Cubic TiPt2In from first principles

This crystal was built from TiNi2In (Fm-3m) by replacing Ni by Pt.

How was it computed?
r2SCAN: meta-GGA DFT (VASP), gave the structure
HSE06: hybrid DFT (VASP), at the r2SCAN geometry
PBEsol: plane-wave DFT (VASP), relaxed for itself
GAM: plane-wave DFT (VASP), relaxed for itself

Computing times, on virtual CPUs of a shared Intel Xeon server
Method | k-points | One run
r2SCAN (VASP) | 11×11×11 | 2.9 min on 1 CPU
PBEsol (VASP) | 11×11×11 | 36 s on 1 CPU
GAM (VASP) | 11×11×11 | 48 s on 1 CPU
r2SCAN+rVV10 (VASP) | 11×11×11 | 6 min on 1 CPU
HSE06 (VASP) | 10×10×10 | 11 min on 16 CPUs
One run is the wall time to compute the 4-atom cell from scratch, at fixed geometry with those k-points, plus any analysis of its bands, orbitals and charges, which differs between methods. HSE06 (VASP) takes its exact exchange from every second k-point along each axis.

A machine-learned potential finds that this structure, once disturbed, distorts and gains at least 62 meV per atom. The Fermi velocity is from interpolated bands, which at times puts it 10 to 20% too low. HSE06 tends to make a metal's bands too wide and its moments too large, so a GGA is often nearer to measurement. GAM is a nonseparable gradient functional of the Minnesota family, made for molecules, including those with transition metals. The density of states is a broadened average over interpolated bands, and can be 20% or more from the value at the Fermi level itself.

Where are the atoms?
The crystal is cubic (Fm-3m). Its primitive cell in extended XYZ format, in Å:
4
Lattice="0 3.2211 3.2211 3.2211 0 3.2211 3.2211 3.2211 0" pbc="T T T"
Ti 0 0 0
Pt 1.611 1.611 1.611
Pt 4.832 4.832 4.832
In 3.221 3.221 3.221

What does the calculation predict?
Property | Method and value
Formation energy (eV/atom) | r2SCAN gives −0.752, PBEsol gives −0.664, GAM gives −0.594
Volume per atom (Å³) | r2SCAN gives 16.71, PBEsol gives 16.39, GAM gives 17.21
Density of states at E_F (states/eV per atom) | r2SCAN gives 0.73, HSE06 gives 0.57, PBEsol gives 0.80, GAM gives 0.89
Highest phonon at Γ (cm⁻¹) | r2SCAN gives 183, PBEsol gives 182, GAM gives 197
Mean Fermi velocity (10⁵ m/s) | r2SCAN gives 4.4, HSE06 gives 5.9, PBEsol gives 3.9, GAM gives 3.3

It has no band gap in r2SCAN, and the states at the Fermi level are mainly Ti d and Pt d. It has none in HSE06 either.

What is known of its stability?
At 0 K, r2SCAN finds no imaginary vibration at the zone centre, though PBEsol finds almost no stiffness against one strain.